Relaxed structures: Mg3Cd2ZnSe6

The amount of P in Mg3Cd2ZnSe6 was varied, by putting it in place of one Se atom (site 5 of 6) in cells of 36, 24 and 12 atoms. In each cell the atoms and the lattice relaxed.

P substituting for Se (site 5 of 6) in Mg3Cd2ZnSe6 (Cm), 5.56% P, spin-polarized, relaxed in PBEsol (Quantum ESPRESSO):
36
Lattice="-2.6748 0 9.6648 7.6968 -6.3102 -0.0438 7.6968 6.3102 -0.0438" pbc="T T T"
Se 11.137 -2.103 0.626
Se 3.454 -0.012 0.732
Se 11.151 2.115 0.689
Se 7.552 -4.156 1.414
Se 7.552 -0.051 1.414
Se 7.485 4.207 1.35
Cd 8.879 2.107 2.027
Cd 1.182 -0.004 2.07
Cd 9.045 -2.103 2.214
Cd 5.205 4.207 2.643
Cd 5.255 -4.199 2.671
Cd 5.255 -0.008 2.671
Se 5.093 -2.103 4.248
Se 12.672 -0.003 4.16
Se 4.975 2.106 4.204
Se 9.141 2.163 4.641
P 9.166 -2.103 4.685
Se 1.444 -0.059 4.685
Mg 10.342 0.02 5.291
Mg 2.645 2.084 5.335
Mg 2.788 -2.103 5.389
Mg -0.791 -0.016 5.948
Mg 6.906 2.119 5.904
Mg 7.025 -2.103 5.992
Se 6.751 -4.239 7.412
Se 6.751 0.032 7.412
Se 6.747 4.207 7.405
Se 10.779 0.02 7.846
Se 3.097 -2.103 7.931
Se 3.083 2.083 7.89
Mg 4.398 4.207 8.503
Mg 4.438 -4.202 8.566
Mg 4.438 -0.005 8.566
Zn 8.614 0.027 9.008
Zn 0.909 -2.103 9.058
Zn 0.918 2.077 9.052

P substituting for Se (site 5 of 6) in Mg3Cd2ZnSe6 (Cm), 8.33% P, spin-polarized, relaxed in PBEsol (Quantum ESPRESSO):
24
Lattice="-7.7202 2.052 0.0051 0.0193 8.2789 -0.0108 2.6494 4.158 -9.7543" pbc="T T T"
Se -1.632 6.217 -8.992
Se -1.615 10.363 -8.992
Se -5.247 8.24 -8.336
Se -5.252 12.461 -8.343
Cd -3.886 10.355 -7.645
Cd -3.798 6.203 -7.455
Cd 0.184 6.225 -7.072
Cd 0.186 10.392 -7.057
Se 0.009 8.303 -5.471
Se -0.001 4.179 -5.434
P -3.599 6.196 -5.015
Se -3.565 10.34 -5.038
Mg -2.311 4.173 -4.28
Mg -2.292 8.214 -4.319
Mg -5.743 6.189 -3.736
Mg -5.79 10.332 -3.749
Se -5.972 4.118 -2.211
Se -5.969 8.27 -2.22
Se -1.95 8.277 -1.769
Se -1.948 4.129 -1.736
Mg -0.583 2.051 -1.102
Mg -0.583 6.211 -1.109
Zn -4.124 4.125 -0.587
Zn -4.118 8.274 -0.604

P substituting for Se (site 5 of 6) in Mg3Cd2ZnSe6 (Cm), 16.7% P, spin-polarized, relaxed in PBEsol (Quantum ESPRESSO):
12
Lattice="0 -4.1223 0 -7.6947 2.0611 0.0404 2.6708 0 -9.7758" pbc="T T T"
Se -1.616 -2.061 -8.99
Se -5.207 0 -8.322
Cd -3.801 -2.061 -7.471
Cd 0.208 -2.061 -7.077
Se 0.023 0 -5.465
P -3.576 -2.061 -5.019
Mg -2.287 0 -4.306
Mg -5.715 -2.061 -3.715
Se -5.968 0 -2.187
Se -1.969 0 -1.74
Mg -0.589 -2.061 -1.104
Zn -4.13 0 -0.568
